Relaxed structures: TiSi2O6

One point defect at a time was put into TiSi2O6: O vacancy (next to 2 Si); Si vacancy; Si-on-Ti antisite. The perfect cell has 36 atoms. Its lattice was held, and the atoms relaxed.

A neutral Si-on-Ti antisite in TiSi2O6 (C222), 36-atom cell, relaxed in PBEsol:
{"group": "F222", "cell": {"a": 10.301, "b": 11.637, "c": 18.848}, "sites": [["O", "8g", 0, 0, 0.1377], ["O", "8g", 0, 0, 0.3455], ["O", "16k", 0.0839, 0.1626, 0.4355], ["O", "16k", 0.1055, 0.1567, 0.9476], ["O", "16k", 0.1525, 0.1608, 0.8078], ["O", "16k", 0.1587, 0.1678, 0.2998], ["O", "16k", 0.2463, 0.0048, 0.3876], ["Si", "4c", 0.25, 0.25, 0.25], ["Si", "16k", 0.122, 0.0839, 0.3665], ["Si", "16k", 0.128, 0.078, 0.8766], ["Ti", "4d", 0.25, 0.25, 0.75], ["Ti", "8f", 0, 0.2487, 0]]}
